Relaxed structures: Ag2HgSnSe2Te2

In Ag2HgSnSe2Te2, one Ag atom in 8 was replaced by Mn or Cu. All runs used one cell of 32 atoms, in which the atoms and the lattice relaxed.

Ag2HgSnSe2Te2 (C2), relaxed in HISS:
{"group": "C2", "cell": {"a": 14.113, "b": 6.21, "c": 6.163, "beta": 115.05}, "sites": [["Ag", "4c", 0.2493, 0.4965, 0.7188], ["Hg", "2a", 0, 0.5012, 0], ["Se", "4c", 0.1179, 0.2443, 0.3733], ["Sn", "2b", 0, 0.0191, 0.5], ["Te", "4c", 0.1298, 0.7624, 0.8691]]}

Mn substituting for Ag in Ag2HgSnSe2Te2 (C2), 1 in 8, spin-polarized, relaxed in r2SCAN:
32
Lattice="2.7759 6.31 -5.6433 -2.7695 6.3134 5.6502 13.9434 0.0071 -0.0095" pbc="T T T"
Hg 9.792 6.315 -5.635
Mn 5.474 6.297 -4.046
Se 3.506 7.839 -3.604
Se 10.446 4.718 -3.53
Sn 8.349 3.352 -2.864
Sn 1.426 6.436 -2.835
Se 6.286 4.818 -2.153
Se 13.339 7.871 -2.098
Ag 4.287 3.144 -1.624
Ag 4.263 9.36 -1.587
Ag 11.344 6.222 -1.541
Te 9.256 7.92 -0.753
Te 9.153 1.686 -0.745
Te 2.263 4.811 -0.712
Te 2.253 11.115 -0.668
Hg 13.921 3.279 -0.17
Hg 13.904 9.523 0.013
Hg 7.007 6.477 0.094
Te 4.724 1.619 0.698
Te 11.696 11.123 0.711
Te 11.733 4.767 0.79
Te 4.704 7.943 0.751
Ag 9.662 3.08 1.6
Ag 2.687 6.232 1.639
Ag 9.684 9.39 1.564
Se 7.605 4.681 2.062
Se 0.678 7.875 2.105
Sn 5.558 3.293 2.839
Sn -1.374 6.492 2.85
Se 10.462 7.836 3.546
Se 3.512 4.684 3.58
Ag 8.366 6.252 4.029

Mn substituting for Ag in Ag2HgSnSe2Te2 (C2), 1 in 8, spin-polarized, relaxed in PBEsol:
32
Lattice="2.7489 6.2496 -5.6031 -2.7496 6.2555 5.6093 13.7095 -0.0007 -0.0663" pbc="T T T"
Mn 5.401 6.239 -4.04
Se 3.518 7.771 -3.571
Se 10.331 4.687 -3.521
Sn 8.229 3.304 -2.868
Sn 1.395 6.382 -2.816
Se 6.14 4.776 -2.19
Se 13.069 7.829 -2.137
Ag 4.203 3.123 -1.598
Ag 11.141 6.19 -1.559
Ag 4.184 9.293 -1.576
Te 9.101 7.839 -0.751
Te 9.006 1.643 -0.74
Te 2.223 4.755 -0.689
Te 2.237 11.016 -0.628
Hg 13.712 3.16 -0.17
Hg 6.868 6.349 0.003
Hg 13.68 9.407 -0.034
Hg 6.876 12.473 -0.004
Te 11.483 11.005 0.617
Te 4.607 1.573 0.652
Te 11.539 4.707 0.694
Te 4.615 7.854 0.692
Ag 9.508 3.076 1.526
Ag 9.527 9.316 1.504
Ag 2.642 6.19 1.591
Se 7.504 4.657 2.007
Se 0.694 7.817 2.1
Sn 5.453 3.256 2.782
Sn -1.368 6.423 2.832
Se 3.399 4.661 3.516
Se 10.229 7.771 3.456
Ag 8.194 6.202 3.958

Mn substituting for Ag in Ag2HgSnSe2Te2 (C2), 1 in 8, spin-polarized, relaxed in HSE06:
32
Lattice="2.7757 6.2982 -5.643 -2.7677 6.2999 5.6488 14.0496 0.0087 0.0453" pbc="T T T"
Mn 5.505 6.297 -4.039
Se 3.491 7.827 -3.559
Se 10.482 4.717 -3.483
Sn 8.413 3.312 -2.837
Sn 1.413 6.397 -2.821
Se 6.348 4.776 -2.137
Se 13.447 7.868 -2.072
Ag 4.287 3.157 -1.576
Ag 4.295 9.407 -1.563
Ag 11.392 6.27 -1.5
Te 9.191 1.673 -0.706
Te 2.223 4.791 -0.69
Te 9.271 7.923 -0.703
Te 2.215 11.084 -0.673
Hg 14.038 3.194 -0.06
Hg 7.082 12.552 0.033
Hg 7.051 6.383 0.09
Hg 14.006 9.443 0.077
Te 4.816 1.617 0.723
Te 4.802 7.939 0.746
Te 11.864 4.77 0.807
Te 11.831 11.102 0.752
Ag 9.762 3.117 1.61
Ag 2.733 6.281 1.612
Ag 9.775 9.417 1.603
Se 7.653 4.672 2.117
Se 0.666 7.863 2.134
Sn -1.379 6.457 2.839
Sn 5.613 3.276 2.867
Se 3.584 4.7 3.562
Se 10.589 7.832 3.579
Ag 8.464 6.271 4.085

Mn substituting for Ag in Ag2HgSnSe2Te2 (C2), 1 in 8, spin-polarized, relaxed in HISS:
32
Lattice="2.7523 6.247 -5.5949 -2.7579 6.2764 5.6249 14.0206 -0.0063 0.0721" pbc="T T T"
Mn 5.483 6.245 -3.997
Se 3.464 7.765 -3.514
Se 10.428 4.669 -3.436
Sn 8.389 3.273 -2.795
Sn 15.393 6.349 -2.735
Se 6.35 4.719 -2.1
Se 13.405 7.815 -2.008
Ag 4.267 3.124 -1.559
Ag 11.346 6.228 -1.46
Ag 4.263 9.352 -1.538
Te 9.17 1.663 -0.684
Te 2.213 4.766 -0.691
Te 9.215 7.864 -0.667
Te 2.182 11.014 -0.655
Hg 14.032 3.154 -0.002
Hg 7.005 6.336 0.113
Hg 13.948 9.351 0.112
Hg 7.064 12.471 0.063
Te 4.834 1.612 0.745
Te 11.862 4.736 0.842
Te 4.785 7.902 0.782
Te 11.817 11.009 0.777
Ag 9.739 3.112 1.638
Ag 2.713 6.232 1.619
Ag 9.745 9.36 1.634
Se 7.613 4.645 2.125
Se 0.646 7.807 2.139
Sn -1.38 6.42 2.834
Sn 5.608 3.253 2.872
Se 3.605 4.666 3.564
Se 10.598 7.785 3.602
Ag 8.46 6.241 4.084

Cu substituting for Ag in Ag2HgSnSe2Te2 (C2), 1 in 8, relaxed in r2SCAN:
32
Lattice="2.7504 6.2447 -5.5961 -2.7347 6.243 5.6018 13.9011 0.0174 0.0443" pbc="T T T"
Cu 5.476 6.21 -4.055
Se 10.374 4.694 -3.487
Se 3.588 7.661 -3.547
Sn 8.288 3.349 -2.814
Sn 1.443 6.385 -2.811
Se 6.207 4.795 -2.233
Se 13.319 7.812 -2.013
Ag 4.181 9.276 -1.579
Ag 4.343 3.058 -1.545
Ag 11.31 6.16 -1.497
Te 9.129 1.688 -0.725
Te 2.262 4.735 -0.723
Te 9.22 7.863 -0.717
Te 2.296 11.074 -0.593
Hg 6.922 6.363 -0.067
Hg 6.919 0.105 0.023
Hg 0.054 3.152 0.035
Hg 0.036 9.483 0.031
Te 4.611 1.569 0.775
Te 11.723 4.728 0.841
Te 4.697 7.876 0.765
Te 11.664 11.024 0.767
Ag 9.629 3.054 1.638
Ag 2.684 6.14 1.622
Ag 9.651 9.286 1.623
Se 7.562 4.657 2.029
Se 0.678 7.792 2.101
Sn 5.55 3.26 2.815
Sn -1.348 6.405 2.856
Se 3.519 4.631 3.586
Se 10.478 7.773 3.598
Ag 8.386 6.17 4.007

Cu substituting for Ag in Ag2HgSnSe2Te2 (C2), 1 in 8, relaxed in PBEsol:
32
Lattice="2.7399 6.2086 -5.5718 -2.7257 6.2015 5.5708 13.6763 0.0158 -0.0419" pbc="T T T"
Cu 5.41 6.178 -4.056
Se 10.274 4.679 -3.505
Se 3.586 7.643 -3.531
Sn 8.176 3.319 -2.838
Sn 1.43 6.355 -2.803
Se 6.079 4.765 -2.254
Se 13.063 7.785 -2.103
Ag 4.13 9.233 -1.577
Ag 4.253 3.061 -1.543
Ag 11.122 6.153 -1.545
Te 8.991 1.65 -0.745
Te 2.229 4.702 -0.705
Te 9.082 7.806 -0.744
Te 2.273 10.989 -0.59
Hg 6.821 6.272 -0.106
Hg 6.803 0.057 -0.009
Hg 0.053 3.09 0.026
Hg 0.038 9.387 0.02
Te 4.521 1.543 0.709
Te 11.522 4.686 0.716
Te 4.616 7.807 0.696
Te 11.462 10.935 0.654
Ag 9.478 3.059 1.535
Ag 9.493 9.248 1.53
Ag 2.643 6.129 1.574
Se 7.478 4.647 1.985
Se 0.696 7.76 2.086
Sn 5.445 3.239 2.752
Sn -1.345 6.361 2.831
Se 3.398 4.62 3.513
Se 10.24 7.735 3.477
Ag 8.222 6.147 3.947

Cu substituting for Ag in Ag2HgSnSe2Te2 (C2), 1 in 8, relaxed in HSE06:
32
Lattice="2.7284 6.242 -5.5697 -2.7145 6.2423 5.577 13.9806 0.0151 0.1353" pbc="T T T"
Cu 5.487 6.23 -4.003
Se 3.534 7.664 -3.499
Se 10.377 4.68 -3.397
Sn 8.319 3.306 -2.756
Sn 1.427 6.355 -2.796
Se 6.273 4.762 -2.18
Se 13.407 7.801 -1.951
Ag 4.333 3.097 -1.497
Ag 4.173 9.312 -1.546
Ag 11.328 6.214 -1.422
Te 9.122 1.689 -0.653
Te 2.225 4.744 -0.701
Te 9.213 7.874 -0.646
Te 2.259 11.078 -0.586
Hg 0.054 3.095 0.022
Hg 6.966 6.295 -0.006
Hg 0.049 9.419 0.029
Hg 6.945 0.046 0.074
Te 4.682 1.58 0.807
Te 4.776 7.882 0.778
Te 11.793 11.025 0.836
Te 11.842 4.743 0.895
Ag 2.733 6.186 1.629
Ag 9.728 3.103 1.679
Ag 9.743 9.331 1.676
Se 7.599 4.645 2.109
Se 0.67 7.785 2.127
Sn 5.598 3.234 2.847
Sn -1.335 6.373 2.836
Se 3.586 4.625 3.581
Se 10.592 7.76 3.637
Ag 8.439 6.215 4.078

Cu substituting for Ag in Ag2HgSnSe2Te2 (C2), 1 in 8, relaxed in HISS:
32
Lattice="2.7077 6.1967 -5.5253 -2.6952 6.1971 5.532 13.9681 0.0136 0.1785" pbc="T T T"
Cu 5.466 6.186 -3.959
Se 3.498 7.601 -3.465
Se 10.334 4.646 -3.338
Sn 1.417 6.297 -2.771
Sn 8.3 3.273 -2.71
Se 6.28 4.722 -2.141
Se 13.41 7.746 -1.9
Ag 4.324 3.081 -1.472
Ag 4.173 9.262 -1.54
Ag 11.316 6.186 -1.381
Te 2.204 4.706 -0.687
Te 9.094 1.671 -0.623
Te 9.182 7.815 -0.611
Te 2.236 10.992 -0.58
Hg 0.053 3.06 0.029
Hg 6.957 6.23 0.019
Hg 0.047 9.338 0.027
Hg 6.936 0.032 0.097
Te 4.695 1.565 0.822
Te 4.793 7.833 0.781
Te 11.851 4.71 0.927
Te 11.8 10.943 0.869
Ag 2.737 6.165 1.624
Ag 9.723 3.091 1.695
Ag 9.732 9.277 1.7
Se 7.58 4.606 2.121
Se 0.655 7.729 2.117
Sn 5.6 3.2 2.848
Sn -1.327 6.32 2.816
Se 3.615 4.597 3.562
Se 10.612 7.706 3.648
Ag 8.45 6.18 4.073
